Relaxed structures: NaHSe

In NaHSe, every Se atom was replaced by O, S or Te. Each began in the structure of NaHSe, and the atoms and the lattice relaxed within its symmetry.

NaHSe (P21/m), relaxed in PBEsol (our DFT code):
{"group": "P2_1/m", "cell": {"a": 3.948, "b": 4.754, "c": 6.089, "beta": 99.42}, "sites": [["H", "2e", 0.4146, 0.75, 0.1154], ["Na", "2e", 0.248, 0.25, 0.2592], ["Se", "2e", 0.2352, 0.25, 0.7481]]}

NaHSe (P21/m), relaxed in LDA (VASP):
{"group": "P2_1/m", "cell": {"a": 3.815, "b": 4.705, "c": 5.949, "beta": 98.13}, "sites": [["H", "2e", 0.3927, 0.75, 0.1239], ["Na", "2e", 0.2469, 0.25, 0.2601], ["Se", "2e", 0.2376, 0.25, 0.7505]]}

NaHO (P21/m), relaxed in PBEsol (our DFT code):
{"group": "P2_1/m", "cell": {"a": 3.405, "b": 3.371, "c": 5.696, "beta": 107.14}, "sites": [["H", "2e", 0.4626, 0.25, 0.9206], ["Na", "2e", 0.1614, 0.25, 0.3189], ["O", "2e", 0.367, 0.25, 0.7416]]}

NaHO (P21/m), relaxed in LDA (VASP):
{"group": "P2_1/m", "cell": {"a": 3.337, "b": 3.295, "c": 5.399, "beta": 106.4}, "sites": [["H", "2e", 0.4826, 0.25, 0.9372], ["Na", "2e", 0.169, 0.25, 0.3162], ["O", "2e", 0.3544, 0.25, 0.7499]]}

NaHO (P21/m), relaxed in HSE06 (our DFT code):
{"group": "P2_1/m", "cell": {"a": 3.393, "b": 3.381, "c": 6.005, "beta": 106.07}, "sites": [["H", "2e", 0.4564, 0.25, 0.8944], ["Na", "2e", 0.1672, 0.25, 0.3286], ["O", "2e", 0.3572, 0.25, 0.7287]]}

NaHS (P21/m), relaxed in PBEsol (our DFT code):
{"group": "P2_1/m", "cell": {"a": 3.815, "b": 4.506, "c": 5.869, "beta": 99.5}, "sites": [["H", "2e", 0.4306, 0.75, 0.1085], ["Na", "2e", 0.2369, 0.25, 0.2679], ["S", "2e", 0.2435, 0.25, 0.7547]]}

NaHS (P21/m), relaxed in LDA (VASP):
{"group": "P2_1/m", "cell": {"a": 3.688, "b": 4.452, "c": 5.731, "beta": 98.54}, "sites": [["H", "2e", 0.4136, 0.75, 0.1141], ["Na", "2e", 0.2394, 0.25, 0.2685], ["S", "2e", 0.244, 0.25, 0.7565]]}

NaHS (P21/m), relaxed in BEEF-vdW (VASP):
{"group": "P2_1/m", "cell": {"a": 3.971, "b": 4.485, "c": 6.025, "beta": 99.74}, "sites": [["H", "2e", 0.4597, 0.75, 0.1082], ["Na", "2e", 0.2371, 0.25, 0.2679], ["S", "2e", 0.2421, 0.25, 0.7484]]}

NaHTe (P21/m), relaxed in LDA (VASP):
{"group": "P2_1/m", "cell": {"a": 4.323, "b": 4.78, "c": 6.462, "beta": 102.73}, "sites": [["H", "2e", 0.4423, 0.75, 0.0762], ["Na", "2e", 0.2668, 0.25, 0.2489], ["Te", "2e", 0.2177, 0.25, 0.7334]]}

NaHTe (P21/m), relaxed in BEEF-vdW (VASP):
{"group": "P2_1/m", "cell": {"a": 4.53, "b": 4.975, "c": 6.753, "beta": 101.13}, "sites": [["H", "2e", 0.4655, 0.75, 0.0913], ["Na", "2e", 0.26, 0.25, 0.2447], ["Te", "2e", 0.2173, 0.25, 0.7306]]}

NaHTe (P21/m), relaxed in r2SCAN (our DFT code):
{"group": "P2_1/m", "cell": {"a": 4.47, "b": 4.938, "c": 6.687, "beta": 101.32}, "sites": [["H", "2e", 0.4591, 0.75, 0.0881], ["Na", "2e", 0.2635, 0.25, 0.2501], ["Te", "2e", 0.2207, 0.25, 0.7344]]}

NaHS (P21/m), held on the lattice of NaHSe, relaxed in PBEsol (our DFT code):
{"group": "P2_1/m", "cell": {"a": 3.948, "b": 4.754, "c": 6.089, "beta": 99.42}, "sites": [["H", "2e", 0.4428, 0.75, 0.122], ["Na", "2e", 0.2155, 0.25, 0.267], ["S", "2e", 0.2374, 0.25, 0.7531]]}

NaHS (P21/m), held on the lattice of NaHSe, relaxed in LDA (VASP):
{"group": "P2_1/m", "cell": {"a": 3.816, "b": 4.701, "c": 5.95, "beta": 98.16}, "sites": [["H", "2e", 0.4245, 0.75, 0.1288], ["Na", "2e", 0.2193, 0.25, 0.2666], ["S", "2e", 0.2401, 0.25, 0.755]]}

NaHS (P21/m), held on the lattice of NaHSe, relaxed in BEEF-vdW (VASP):
{"group": "P2_1/m", "cell": {"a": 4.162, "b": 4.732, "c": 6.24, "beta": 100.15}, "sites": [["H", "2e", 0.4787, 0.75, 0.1184], ["Na", "2e", 0.2058, 0.25, 0.2677], ["S", "2e", 0.2322, 0.25, 0.7463]]}

NaHS (P21/m), held on the lattice of NaHSe, relaxed in r2SCAN (our DFT code):
{"group": "P2_1/m", "cell": {"a": 4.094, "b": 4.656, "c": 6.185, "beta": 100.33}, "sites": [["H", "2e", 0.4685, 0.75, 0.1104], ["Na", "2e", 0.2211, 0.25, 0.2695], ["S", "2e", 0.2392, 0.25, 0.7493]]}

NaHS (P21/m), held on the lattice of NaHSe, relaxed in HSE06 (our DFT code):
{"group": "P2_1/m", "cell": {"a": 4.089, "b": 4.738, "c": 6.19, "beta": 99.75}, "sites": [["H", "2e", 0.4692, 0.75, 0.121], ["Na", "2e", 0.1996, 0.25, 0.2691], ["S", "2e", 0.2315, 0.25, 0.7494]]}
